Crystal record: Hf4SeS (P-6m2)

The starting structure is a calculated one from the Open Quantum Materials Database.

We optimised the atoms and lattice with plane-wave r2SCAN in our DFT code, keeping the symmetry. For comparison we relaxed it with PBEsol (our DFT code).

Computing times, on virtual CPUs of a shared AMD EPYC server
Method | k-points | One run
r2SCAN (our DFT code) | 13×13×3 | 65 s on 1 CPU
PBEsol (our DFT code) | 13×13×3 | 46 s on 1 CPU
revTPSS (VASP) | 13×13×3 | not given
HSE06 (our DFT code) | 11×11×3 | 91 s on 8 CPUs
HSE03 (our DFT code) | 11×11×3 | 85 s on 8 CPUs
One run is the wall time to compute the 6-atom cell from scratch, at fixed geometry with those k-points, plus any analysis of its bands, orbitals and charges, which differs between methods.

The formation energy's elemental references include the S8 molecule. The plasma energy is the unscreened one, from the bands' slopes on the Fermi surface, which was sampled on a fine grid of its own, and not on the k-mesh. It is not the plasmon's energy, which is shifted by transitions between bands. Among metals that have been measured, Drude fits to optical data mostly come within 10% of such values for simple and noble metals. They are up to about 40% lower for transition metals and their compounds, and lower still for strongly correlated ones. The mean over directions is a root mean square. Spin-orbit coupling can matter with Hf: in tests on metals with 5d elements, it lowered the plasma energy by 5% typically and 17% at most. The resistivity is only the part that phonons cause in a perfect, ordered crystal, by the Boltzmann equation with harmonic phonons and no thermal expansion. In tests, half of 74 compounds measured 1.1 to 2 times r2SCAN's value, or 1.2 to 2.1 times PBEsol's, in part from their defects. A quarter measured more, carbides often several times as much, and a few about a third less than was computed. Spin-orbit coupling is left out, and can matter with Hf: in tests with Ta, W, Re, Ir and Pt, leaving it out put the resistivity 4 to 36% low. The mean over directions is the inverse of the mean conductivity, and is near a polycrystal's value.

The crystal is hexagonal (P-6m2). Its primitive cell in POSCAR format:
Hf4SeS
1.0
3.41 0 0
-1.705 2.9531 0
0 0 11.9851
S Se Hf
1 1 4
Direct
0.6667 0.3333 0.5
0.6667 0.3333 0
0 0 0.1594
0 0 0.8406
0.3333 0.6667 0.3527
0.3333 0.6667 0.6473

At 0 K, r2SCAN finds no imaginary vibration in a supercell of 192 atoms.

Property | r2SCAN | PBEsol
Formation energy (eV/atom) | −1.053 | −0.985
Volume per atom (Å³) | 20.12 | 19.55
Resistivity from phonons at 300 K (mean over directions), in μΩ cm | 64.1 | 54.8
Drude plasma energy (mean over directions), in eV | 2.48 | 2.69

It has no band gap in r2SCAN, and the states at the Fermi level are mainly Hf d. It has none in HSE06 or HSE03 either.